Zr2NP (R-3m)

Zr2NP was built from Ti2NP (R-3m; itself made from TiN by substitution) by replacing Ti by Zr.

Method
GPAW relaxed the cell in PBE, with GPAW's PBE PAW data sets, plane waves to 850 eV, Gaussian smearing of 0.1 eV. A copy was also relaxed with the machine-learned potential PET-OMat-S.

Computing times, on virtual CPUs of a shared server
Method | k-points | One run
PBE (GPAW) | 13×13×13 | 4.3 min on 8 CPUs
PET-OMat-S | n/a | under 1 s on 1 CPU
One run is the wall time to compute the 4-atom cell from scratch, at fixed geometry with those k-points, plus any analysis of its bands, orbitals and charges, which differs between methods.

The density of states is a broadened average over interpolated bands, and can be 20% or more from the value at the Fermi level itself. The formation energy's elemental references include orthorhombic P. The Fermi velocity is from interpolated bands, which at times puts it 10 to 20% too low.

Structure
The crystal is trigonal (R-3m). Its primitive cell in POSCAR format:
Zr2NP
1.0
-3.4384 0 0
1.7192 -2.9778 0
1.7192 0.9926 5.9181
N P Zr
1 1 2
Direct
0 0 0
0 0.5 0.5
0.5313 0.2657 0.797
0.4687 0.7343 0.203

Properties
Property | PBE | PET-OMat-S
Formation energy (eV/atom) | −1.462 | −1.478
Volume per atom (Å³) | 15.15 | 15.23
Bulk modulus (GPa) | n/a | 177
Density of states at E_F (states/eV per atom) | 0.28 | n/a
Mean Fermi velocity (10⁵ m/s) | 3.9 | n/a

It has no band gap in PBE, and the states at the Fermi level are mainly Zr d.

Stability
At 0 K, PET-OMat-S finds no imaginary vibration in a supercell of 16 atoms.